Relaxed structures: BaRh2GeP

The outermost plane of Rh on both faces of a (100) film of BaRh2GeP was replaced by Co, Ru or Ir. The film has 20 atoms in its cell. They relaxed, at the in-plane lattice that an earlier step gave it.

A (100) film of BaRh2GeP, about 8 Å thick, relaxed in PBEsol:
20
Lattice="3.9868 0 0 0 12.6575 0 0 0 18.9828" pbc="T T F"
Ge 1.993 10.09 6.155
P 1.993 2.587 6.501
Ba 1.993 6.03 6.457
Rh 0 8.84 6.525
Rh 0 3.534 6.9
Ba 0 0.231 7.802
Rh 1.993 9.049 8.382
P 0 7.941 8.611
Rh 1.993 3.241 8.754
Ge 0 4.634 9.066
Ge 1.993 10.962 9.916
Rh 0 9.57 10.228
P 1.993 1.612 10.372
Rh 0 2.72 10.601
Ba 1.993 6.56 11.181
Rh 1.993 9.863 12.083
Rh 1.993 2.511 12.458
P 0 8.915 12.482
Ba 0 12.359 12.526
Ge 0 3.761 12.828

A (100) film of BaRh2GeP, about 8 Å thick, relaxed in r2SCAN:
20
Lattice="3.9868 0 0 0 12.6575 0 0 0 18.9828" pbc="T T F"
Ge 1.993 10.148 6.074
Ba 1.993 6.03 6.403
Rh 0 8.899 6.438
P 1.993 2.548 6.47
Rh 0 3.492 6.871
Ba 0 0.155 7.756
Rh 1.993 9.111 8.316
P 0 7.991 8.528
Rh 1.993 3.206 8.751
Ge 0 4.597 9.029
Ge 1.993 10.925 9.954
Rh 0 9.535 10.232
P 1.993 1.663 10.455
Rh 0 2.782 10.667
Ba 1.993 6.484 11.226
Rh 1.993 9.821 12.112
Rh 1.993 2.57 12.545
P 0 8.876 12.512
Ba 0 12.359 12.58
Ge 0 3.819 12.909

A (100) film of BaRh2GeP, about 8 Å thick, with Co for the outermost Rh, relaxed in PBEsol:
20
Lattice="3.9868 0 0 0 12.6575 0 0 0 19.6718" pbc="T T F"
Ge 1.993 9.402 6.159
Ba 1.993 6.038 6.809
Co 0 8.898 6.944
P 1.993 2.678 6.952
Rh 0 3.629 7.372
Ba 0 0.449 8.321
Rh 1.993 9.073 8.608
P 0 7.991 8.886
Rh 1.993 3.326 9.218
Ge 0 4.694 9.564
Ge 1.993 11.022 10.108
Rh 0 9.655 10.454
P 1.993 1.663 10.786
Rh 0 2.744 11.064
Ba 1.993 6.777 11.351
Rh 1.993 9.958 12.3
Co 1.993 2.569 12.727
P 0 9.007 12.72
Ba 0 12.366 12.863
Ge 0 3.073 13.512

A (100) film of BaRh2GeP, about 8 Å thick, with Co for the outermost Rh, relaxed in r2SCAN:
20
Lattice="3.9868 0 0 0 12.6575 0 0 0 19.6718" pbc="T T F"
Ge 1.993 9.554 6.179
Ba 1.993 6.068 6.757
P 1.993 2.609 6.857
Co 0 9.039 6.944
Rh 0 3.556 7.273
Ba 0 0.292 8.248
Rh 1.993 9.124 8.626
P 0 8.035 8.846
Rh 1.993 3.261 9.141
Ge 0 4.638 9.447
Ge 1.993 10.967 10.225
Rh 0 9.59 10.531
P 1.993 1.707 10.826
Rh 0 2.796 11.046
Ba 1.993 6.62 11.424
Rh 1.993 9.885 12.398
Co 1.993 2.71 12.727
P 0 8.938 12.814
Ba 0 12.396 12.914
Ge 0 3.225 13.493

A (100) film of BaRh2GeP, about 8 Å thick, with Ru for the outermost Rh, relaxed in PBEsol:
20
Lattice="3.9868 0 0 0 12.6575 0 0 0 19.6718" pbc="T T F"
Ge 1.993 10.058 6.503
P 1.993 2.564 6.838
Ba 1.993 6.041 6.764
Ru 0 8.827 6.854
Rh 0 3.511 7.211
Ba 0 0.263 8.195
Rh 1.993 9.074 8.748
P 0 7.968 8.921
Rh 1.993 3.241 9.076
Ge 0 4.628 9.361
Ge 1.993 10.957 10.311
Rh 0 9.57 10.596
P 1.993 1.64 10.751
Rh 0 2.746 10.924
Ba 1.993 6.591 11.477
Rh 1.993 9.84 12.461
Ru 1.993 2.498 12.818
P 0 8.893 12.834
Ba 0 12.37 12.908
Ge 0 3.729 13.169

A (100) film of BaRh2GeP, about 8 Å thick, with Ru for the outermost Rh, relaxed in r2SCAN:
20
Lattice="3.9868 0 0 0 12.6575 0 0 0 19.6718" pbc="T T F"
Ge 1.993 10.129 6.438
Ba 1.993 6.042 6.693
P 1.993 2.519 6.797
Ru 0 8.889 6.776
Rh 0 3.464 7.168
Ba 0 0.17 8.142
Rh 1.993 9.144 8.692
P 0 8.031 8.841
Rh 1.993 3.203 9.057
Ge 0 4.585 9.307
Ge 1.993 10.914 10.365
Rh 0 9.532 10.614
P 1.993 1.702 10.83
Rh 0 2.815 10.98
Ba 1.993 6.499 11.53
Rh 1.993 9.793 12.504
Ru 1.993 2.561 12.896
P 0 8.848 12.875
Ba 0 12.371 12.979
Ge 0 3.8 13.234

A (100) film of BaRh2GeP, about 8 Å thick, with Ir for the outermost Rh, relaxed in PBEsol:
20
Lattice="3.9868 0 0 0 12.6575 0 0 0 19.6718" pbc="T T F"
Ge 1.993 9.933 6.456
Ba 1.993 6.135 6.659
P 1.993 2.624 6.752
Ir 0 8.743 7.003
Rh 0 3.568 7.137
Ba 0 0.23 8.137
Rh 1.993 9.045 8.853
Rh 1.993 3.288 8.987
P 0 7.947 9.118
Ge 0 4.664 9.318
Ge 1.993 10.993 10.354
P 1.993 1.618 10.553
Rh 0 9.617 10.685
Rh 0 2.716 10.819
Ba 1.993 6.559 11.535
Rh 1.993 9.897 12.534
Ir 1.993 2.415 12.669
P 0 8.953 12.92
Ba 0 12.463 13.013
Ge 0 3.605 13.216

A (100) film of BaRh2GeP, about 8 Å thick, with Ir for the outermost Rh, relaxed in r2SCAN:
20
Lattice="3.9868 0 0 0 12.6575 0 0 0 19.6718" pbc="T T F"
Ge 1.993 10.009 6.439
Ba 1.993 6.169 6.588
P 1.993 2.569 6.673
Rh 0 3.519 7.047
Ir 0 8.821 6.984
Ba 0 0.123 8.08
Rh 1.993 3.247 8.921
Rh 1.993 9.1 8.855
P 0 7.995 9.088
Ge 0 4.624 9.218
Ge 1.993 10.953 10.453
P 1.993 1.666 10.584
Rh 0 2.771 10.816
Rh 0 9.576 10.751
Ba 1.993 6.452 11.592
Rh 1.993 9.848 12.625
Ir 1.993 2.492 12.688
P 0 8.898 12.999
Ba 0 12.498 13.083
Ge 0 3.68 13.232
